Relaxed structures: In5AsSb4

The amount of Ti in In5AsSb4 was varied, by putting it in place of one In atom (site 3 of 3) in cells of 20 and 10 atoms. In each cell the atoms and the lattice relaxed.

In5AsSb4 (I-4m2), relaxed in LAK (VASP):
{"group": "I-4m2", "cell": {"a": 4.686, "c": 32.765}, "sites": [["As", "2c", 0, 0.5, 0.25], ["In", "2b", 0, 0, 0.5], ["In", "4e", 0, 0, 0.1029], ["In", "4e", 0, 0, 0.2946], ["Sb", "4f", 0, 0.5, 0.0515], ["Sb", "4f", 0, 0.5, 0.6542]]}

In5AsSb4 (I-4m2), relaxed in LDA (CP2K):
{"group": "I-4m2", "cell": {"a": 4.533, "c": 31.623}, "sites": [["As", "2c", 0, 0.5, 0.25], ["In", "2b", 0, 0, 0.5], ["In", "4e", 0, 0, 0.1027], ["In", "4e", 0, 0, 0.2948], ["Sb", "4f", 0, 0.5, 0.0514], ["Sb", "4f", 0, 0.5, 0.654]]}

Ti substituting for In (site 3 of 3) in In5AsSb4 (I-4m2), 10% Ti, spin-polarized, relaxed in PBE (VASP):
{"group": "C222", "cell": {"a": 6.516, "b": 32.697, "c": 6.515}, "sites": [["As", "4k", 0.25, 0.25, 0.2491], ["In", "2d", 0, 0, 0.5], ["In", "4g", 0, 0.1018, 0], ["In", "4g", 0, 0.2954, 0], ["In", "4h", 0, 0.2052, 0.5], ["In", "4h", 0, 0.3983, 0.5], ["Sb", "8l", 0.2383, 0.4509, 0.2381], ["Sb", "8l", 0.2491, 0.1532, 0.7488], ["Ti", "2b", 0, 0.5, 0]]}

Ti substituting for In (site 3 of 3) in In5AsSb4 (I-4m2), 10% Ti, spin-polarized, relaxed in LDA (CP2K):
{"group": "C222", "cell": {"a": 6.353, "b": 31.845, "c": 6.352}, "sites": [["As", "4k", 0.25, 0.25, 0.2491], ["In", "2d", 0, 0, 0.5], ["In", "4g", 0, 0.1018, 0], ["In", "4g", 0, 0.2953, 0], ["In", "4h", 0, 0.2052, 0.5], ["In", "4h", 0, 0.3983, 0.5], ["Sb", "8l", 0.2386, 0.451, 0.2384], ["Sb", "8l", 0.2492, 0.1532, 0.7489], ["Ti", "2b", 0, 0.5, 0]]}

Ti substituting for In (site 3 of 3) in In5AsSb4 (I-4m2), 20% Ti, spin-polarized, relaxed in PBE (VASP):
10
Lattice="0 -4.6042 0 -4.6042 0 0 2.3021 -2.3021 -16.1533" pbc="T T T"
Sb 0 -2.302 -14.678
In -2.302 -2.302 -12.923
Sb -2.302 -4.604 -11.235
In 0 -4.604 -9.547
As 0 -2.302 -8.077
In -2.302 -2.302 -6.607
Sb -2.302 -4.604 -4.919
In 0 -4.604 -3.23
Sb 0 -2.302 -1.475
Ti -2.302 -2.302 0

Ti substituting for In (site 3 of 3) in In5AsSb4 (I-4m2), 20% Ti, spin-polarized, relaxed in LAK (VASP):
10
Lattice="0 -4.6379 0 -4.6379 0 0 2.319 -2.319 -16.4197" pbc="T T T"
Sb 0 -2.319 -14.832
In -2.319 -2.319 -13.096
Sb -2.319 -4.638 -11.392
In 0 -4.638 -9.694
As 0 -2.319 -8.21
In -2.319 -2.319 -6.726
Sb -2.319 -4.638 -5.028
In 0 -4.638 -3.324
Sb 0 -2.319 -1.587
Ti -2.319 -2.319 0

Ti substituting for In (site 3 of 3) in In5AsSb4 (I-4m2), 20% Ti, spin-polarized, relaxed in LDA (CP2K):
10
Lattice="0 -4.4892 0 -4.4892 0 0 2.2446 -2.2446 -15.7189" pbc="T T T"
Sb 0 -2.245 -14.286
In -2.245 -2.245 -12.582
Sb -2.245 -4.489 -10.936
In 0 -4.489 -9.293
As 0 -2.245 -7.859
In -2.245 -2.245 -6.426
Sb -2.245 -4.489 -4.783
In 0 -4.489 -3.137
Sb 0 -2.245 -1.433
Ti -2.245 -2.245 0
